Relaxed structures: Pt2Pd

In Pt2Pd, every Pd atom was replaced by Rh, Ag or Au. Each began in the structure of Pt2Pd, and the atoms and the lattice relaxed within its symmetry.

Pt2Pd (I4/mmm), relaxed in optB88-vdW (VASP):
{"group": "I4/mmm", "cell": {"a": 2.807, "c": 11.844}, "sites": [["Pd", "2a", 0, 0, 0], ["Pt", "4e", 0, 0, 0.3342]]}

Pt2Pd (I4/mmm), relaxed in SCAN+rVV10 (VASP):
{"group": "I4/mmm", "cell": {"a": 2.751, "c": 11.616}, "sites": [["Pd", "2a", 0, 0, 0], ["Pt", "4e", 0, 0, 0.3335]]}

Pt2Pd (I4/mmm), relaxed in r2SCAN+rVV10 (VASP):
{"group": "I4/mmm", "cell": {"a": 2.777, "c": 11.712}, "sites": [["Pd", "2a", 0, 0, 0], ["Pt", "4e", 0, 0, 0.334]]}

Pt2Pd (I4/mmm), relaxed in HSE06 (our DFT code):
{"group": "I4/mmm", "cell": {"a": 2.783, "c": 11.611}, "sites": [["Pd", "2a", 0, 0, 0], ["Pt", "4e", 0, 0, 0.3341]]}

Pt2Pd (I4/mmm), relaxed in HISS (our DFT code):
{"group": "I4/mmm", "cell": {"a": 2.774, "c": 11.593}, "sites": [["Pd", "2a", 0, 0, 0], ["Pt", "4e", 0, 0, 0.334]]}

Pt2Rh (I4/mmm), relaxed in optB88-vdW (VASP):
{"group": "I4/mmm", "cell": {"a": 2.776, "c": 11.824}, "sites": [["Pt", "4e", 0, 0, 0.3368], ["Rh", "2a", 0, 0, 0]]}

Pt2Rh (I4/mmm), relaxed in SCAN+rVV10 (VASP):
{"group": "I4/mmm", "cell": {"a": 2.715, "c": 11.631}, "sites": [["Pt", "4e", 0, 0, 0.3365], ["Rh", "2a", 0, 0, 0]]}

Pt2Rh (I4/mmm), relaxed in r2SCAN+rVV10 (VASP):
{"group": "I4/mmm", "cell": {"a": 2.745, "c": 11.71}, "sites": [["Pt", "4e", 0, 0, 0.3367], ["Rh", "2a", 0, 0, 0]]}

Pt2Rh (I4/mmm), relaxed in HSE06 (our DFT code):
{"group": "I4/mmm", "cell": {"a": 2.751, "c": 11.578}, "sites": [["Pt", "4e", 0, 0, 0.3377], ["Rh", "2a", 0, 0, 0]]}

Pt2Rh (I4/mmm), relaxed in HISS (our DFT code):
{"group": "I4/mmm", "cell": {"a": 2.739, "c": 11.622}, "sites": [["Pt", "4e", 0, 0, 0.3387], ["Rh", "2a", 0, 0, 0]]}

Pt2Ag (I4/mmm), relaxed in optB88-vdW (VASP):
{"group": "I4/mmm", "cell": {"a": 2.785, "c": 12.6}, "sites": [["Ag", "2a", 0, 0, 0], ["Pt", "4e", 0, 0, 0.33]]}

Pt2Ag (I4/mmm), relaxed in SCAN+rVV10 (VASP):
{"group": "I4/mmm", "cell": {"a": 2.724, "c": 12.412}, "sites": [["Ag", "2a", 0, 0, 0], ["Pt", "4e", 0, 0, 0.3291]]}

Pt2Ag (I4/mmm), relaxed in r2SCAN+rVV10 (VASP):
{"group": "I4/mmm", "cell": {"a": 2.756, "c": 12.443}, "sites": [["Ag", "2a", 0, 0, 0], ["Pt", "4e", 0, 0, 0.3299]]}

Pt2Ag (I4/mmm), relaxed in HISS (our DFT code):
{"group": "I4/mmm", "cell": {"a": 2.745, "c": 12.581}, "sites": [["Ag", "2a", 0, 0, 0], ["Pt", "4e", 0, 0, 0.3292]]}

Pt2Au (I4/mmm), relaxed in optB88-vdW (VASP):
{"group": "I4/mmm", "cell": {"a": 2.842, "c": 12.231}, "sites": [["Au", "2a", 0, 0, 0], ["Pt", "4e", 0, 0, 0.3296]]}

Pt2Au (I4/mmm), relaxed in SCAN+rVV10 (VASP):
{"group": "I4/mmm", "cell": {"a": 2.781, "c": 11.975}, "sites": [["Au", "2a", 0, 0, 0], ["Pt", "4e", 0, 0, 0.3294]]}

Pt2Au (I4/mmm), relaxed in r2SCAN+rVV10 (VASP):
{"group": "I4/mmm", "cell": {"a": 2.809, "c": 12.091}, "sites": [["Au", "2a", 0, 0, 0], ["Pt", "4e", 0, 0, 0.3297]]}

Pt2Au (I4/mmm), relaxed in HSE06 (our DFT code):
{"group": "I4/mmm", "cell": {"a": 2.798, "c": 12.184}, "sites": [["Au", "2a", 0, 0, 0], ["Pt", "4e", 0, 0, 0.3297]]}

Pt2Au (I4/mmm), relaxed in HISS (our DFT code):
{"group": "I4/mmm", "cell": {"a": 2.779, "c": 12.289}, "sites": [["Au", "2a", 0, 0, 0], ["Pt", "4e", 0, 0, 0.3297]]}

Pt2Au (I4/mmm), held on the lattice of Pt2Pd, relaxed in r2SCAN (our DFT code):
{"group": "I4/mmm", "cell": {"a": 2.781, "c": 11.741}, "sites": [["Au", "2a", 0, 0, 0], ["Pt", "4e", 0, 0, 0.3304]]}

Pt2Au (I4/mmm), held on the lattice of Pt2Pd, relaxed in PBEsol (our DFT code):
{"group": "I4/mmm", "cell": {"a": 2.764, "c": 11.655}, "sites": [["Au", "2a", 0, 0, 0], ["Pt", "4e", 0, 0, 0.3306]]}

Pt2Au (I4/mmm), held on the lattice of Pt2Pd, relaxed in optB88-vdW (VASP):
{"group": "I4/mmm", "cell": {"a": 2.807, "c": 11.844}, "sites": [["Au", "2a", 0, 0, 0], ["Pt", "4e", 0, 0, 0.3304]]}

Pt2Au (I4/mmm), held on the lattice of Pt2Pd, relaxed in SCAN+rVV10 (VASP):
{"group": "I4/mmm", "cell": {"a": 2.751, "c": 11.613}, "sites": [["Au", "2a", 0, 0, 0], ["Pt", "4e", 0, 0, 0.3302]]}

Pt2Au (I4/mmm), held on the lattice of Pt2Pd, relaxed in r2SCAN+rVV10 (VASP):
{"group": "I4/mmm", "cell": {"a": 2.777, "c": 11.713}, "sites": [["Au", "2a", 0, 0, 0], ["Pt", "4e", 0, 0, 0.3305]]}

Pt2Au (I4/mmm), held on the lattice of Pt2Pd, relaxed in HSE06 (our DFT code):
{"group": "I4/mmm", "cell": {"a": 2.783, "c": 11.61}, "sites": [["Au", "2a", 0, 0, 0], ["Pt", "4e", 0, 0, 0.3304]]}

Pt2Au (I4/mmm), held on the lattice of Pt2Pd, relaxed in HISS (our DFT code):
{"group": "I4/mmm", "cell": {"a": 2.774, "c": 11.593}, "sites": [["Au", "2a", 0, 0, 0], ["Pt", "4e", 0, 0, 0.3305]]}
